Relaxed structures: MgZnCl4

In a sheet of MgZnCl4, every Zn atom was replaced by Be, Cu, Cd or Hg. Each began in the structure of MgZnCl4, and the atoms and the in-plane lattice relaxed within its symmetry.

A sheet of MgBeCl4, unstable to distortion according to a learned potential, relaxed in PBE (GPAW):
6
Lattice="3.464 0 0 0 6.0412 0 0 0 15.6182" pbc="T T F"
Cl 0 2.113 6.512
Cl 1.732 4.873 6.476
Mg 0 0 7.809
Be 1.732 3.021 7.809
Cl 1.732 1.169 9.142
Cl 0 3.928 9.106
